Relaxed structures: BaLa2Zn3

Films of BaLa2Zn3 with (110) faces were cut to different thicknesses. Each has the bulk's composition, and bare surfaces. Indices refer to the conventional cell of the ordered crystal (P4/mmm). The in-plane lattice was held at the bulk's, and all atoms relaxed.

BaLa2Zn3 (P4/mmm), relaxed in r2SCAN:
{"group": "P4/mmm", "cell": {"a": 3.849, "c": 11.599}, "sites": [["Ba", "1a", 0, 0, 0], ["La", "2g", 0, 0, 0.3439], ["Zn", "1d", 0.5, 0.5, 0.5], ["Zn", "2h", 0.5, 0.5, 0.197]]}

BaLa2Zn3 (P4/mmm), relaxed in PBEsol:
{"group": "P4/mmm", "cell": {"a": 3.78, "c": 11.377}, "sites": [["Ba", "1a", 0, 0, 0], ["La", "2g", 0, 0, 0.3433], ["Zn", "1d", 0.5, 0.5, 0.5], ["Zn", "2h", 0.5, 0.5, 0.1946]]}

The (110) surface of BaLa2Zn3 (P4/mmm), 5.3 Å film, relaxed in r2SCAN:
12
Lattice="11.5973 0 0 0 5.4432 0 0 0 15.6728" pbc="T T F"
Ba 0 2.722 6.22
La 3.92 2.722 6.411
La 7.677 2.722 6.411
Zn 2.303 0 6.77
Zn 9.294 0 6.77
Zn 5.799 0 6.876
Zn 5.799 2.722 8.797
Zn 2.303 2.722 8.902
Zn 9.294 2.722 8.902
La 3.92 0 9.262
La 7.677 0 9.262
Ba 0 0 9.453

The (110) surface of BaLa2Zn3 (P4/mmm), 5.3 Å film, relaxed in PBEsol:
12
Lattice="11.3774 0 0 0 5.3452 0 0 0 15.6728" pbc="T T F"
Ba 0 2.673 6.247
La 3.902 2.673 6.389
La 7.476 2.673 6.389
Zn 2.256 0 6.853
Zn 5.689 0 6.854
Zn 9.122 0 6.853
Zn 2.256 2.673 8.82
Zn 5.689 2.673 8.819
Zn 9.122 2.673 8.82
La 3.902 0 9.283
La 7.476 0 9.283
Ba 0 0 9.426

The (110) surface of BaLa2Zn3 (P4/mmm), 8.0 Å film, relaxed in r2SCAN:
18
Lattice="11.5973 0 0 0 5.4432 0 0 0 18.3457" pbc="T T F"
Ba 0 2.722 6.101
Zn 2.304 0 6.558
Zn 9.293 0 6.558
La 3.968 2.722 6.618
La 7.63 2.722 6.618
Zn 5.799 0 6.689
Ba 0 0 9.173
La 3.89 0 9.173
La 7.708 0 9.173
Zn 2.191 2.722 9.173
Zn 5.799 2.722 9.173
Zn 9.407 2.722 9.173
Zn 5.799 0 11.657
La 3.968 2.722 11.727
La 7.63 2.722 11.727
Zn 2.304 0 11.788
Zn 9.293 0 11.788
Ba 0 2.722 12.244

The (110) surface of BaLa2Zn3 (P4/mmm), 8.0 Å film, relaxed in PBEsol:
18
Lattice="11.3774 0 0 0 5.3452 0 0 0 18.3457" pbc="T T F"
Ba 0 2.673 6.196
Zn 2.239 0 6.614
Zn 9.138 0 6.614
La 3.895 2.673 6.645
La 7.482 2.673 6.645
Zn 5.689 0 6.705
Ba 0 0 9.173
La 3.825 0 9.173
La 7.552 0 9.173
Zn 2.123 2.673 9.173
Zn 5.689 2.673 9.173
Zn 9.254 2.673 9.173
Zn 5.689 0 11.64
Zn 2.239 0 11.732
Zn 9.138 0 11.732
La 3.895 2.673 11.701
La 7.482 2.673 11.701
Ba 0 2.673 12.15

The (110) surface of BaLa2Zn3 (P4/mmm), 10.7 Å film, relaxed in r2SCAN:
24
Lattice="11.5973 0 0 0 5.4432 0 0 0 21.0185" pbc="T T F"
Ba 0 2.722 6.028
La 4.01 2.722 6.479
La 7.587 2.722 6.479
Zn 2.39 0 6.637
Zn 9.208 0 6.637
Zn 5.799 0 6.799
Zn 2.219 2.722 8.854
Zn 9.379 2.722 8.854
Zn 5.799 2.722 8.997
Ba 0 0 9.077
La 3.927 0 9.396
La 7.67 0 9.396
La 3.927 2.722 11.623
La 7.67 2.722 11.623
Ba 0 2.722 11.941
Zn 5.799 0 12.021
Zn 2.219 0 12.165
Zn 9.379 0 12.165
Zn 5.799 2.722 14.219
Zn 2.39 2.722 14.382
Zn 9.208 2.722 14.382
La 4.01 0 14.539
La 7.587 0 14.539
Ba 0 0 14.991

The (110) surface of BaLa2Zn3 (P4/mmm), 10.7 Å film, relaxed in PBEsol:
24
Lattice="11.3774 0 0 0 5.3452 0 0 0 21.0185" pbc="T T F"
Ba 0 2.673 6.122
La 3.934 2.673 6.503
La 7.443 2.673 6.503
Zn 2.338 0 6.736
Zn 9.04 0 6.736
Zn 5.689 0 6.874
Zn 2.168 2.673 8.867
Zn 9.209 2.673 8.867
Zn 5.689 2.673 8.983
Ba 0 0 9.13
La 3.855 0 9.435
La 7.523 0 9.435
La 3.855 2.673 11.583
La 7.523 2.673 11.583
Ba 0 2.673 11.889
Zn 5.689 0 12.036
Zn 2.168 0 12.152
Zn 9.209 0 12.152
Zn 5.689 2.673 14.144
Zn 2.338 2.673 14.282
Zn 9.04 2.673 14.282
La 3.934 0 14.516
La 7.443 0 14.516
Ba 0 0 14.897
